Relaxed structures: Nb2W2S4Te3Se

In a sheet of Nb2W2S4Te3Se, every Nb atom was replaced by Sn or Ta. Each began in the structure of Nb2W2S4Te3Se, and the atoms and the in-plane lattice relaxed within its symmetry.

A sheet of Sn2W2S4Te3Se, unstable to distortion according to a learned potential, relaxed in PBEsol (VASP):
12
Lattice="0 -6.7124 0 6.7222 3.3562 0 0 0 16.4321" pbc="T T F"
Te 4.786 -3.37 6.429
Te 4.786 0.014 6.429
Te 0.935 -5.034 6.573
Se 0.926 -1.678 6.808
Sn 3.236 -5.034 8.548
W 6.655 -3.386 8.458
Sn 3.19 -1.678 8.522
W 6.655 0.03 8.458
S 0.908 -5.034 9.861
S 4.8 -3.355 9.869
S 0.899 -1.678 9.937
S 4.8 -0.001 9.869

A sheet of Ta2W2S4Te3Se, relaxed in PBEsol (VASP):
12
Lattice="0 -6.7519 0 5.859 3.376 0 0 0 16.4255" pbc="T T F"
Te 3.924 -3.379 6.504
Te 3.924 0.003 6.504
Te 0.961 -5.064 6.558
Se 0.97 -1.688 6.763
W 0 -3.327 8.434
W 0 -0.049 8.434
Ta 2.916 -1.688 8.471
Ta 2.957 1.688 8.483
S 0.928 -5.064 9.847
S 3.932 -3.366 9.895
S 0.945 -1.688 9.932
S 3.932 -0.01 9.895
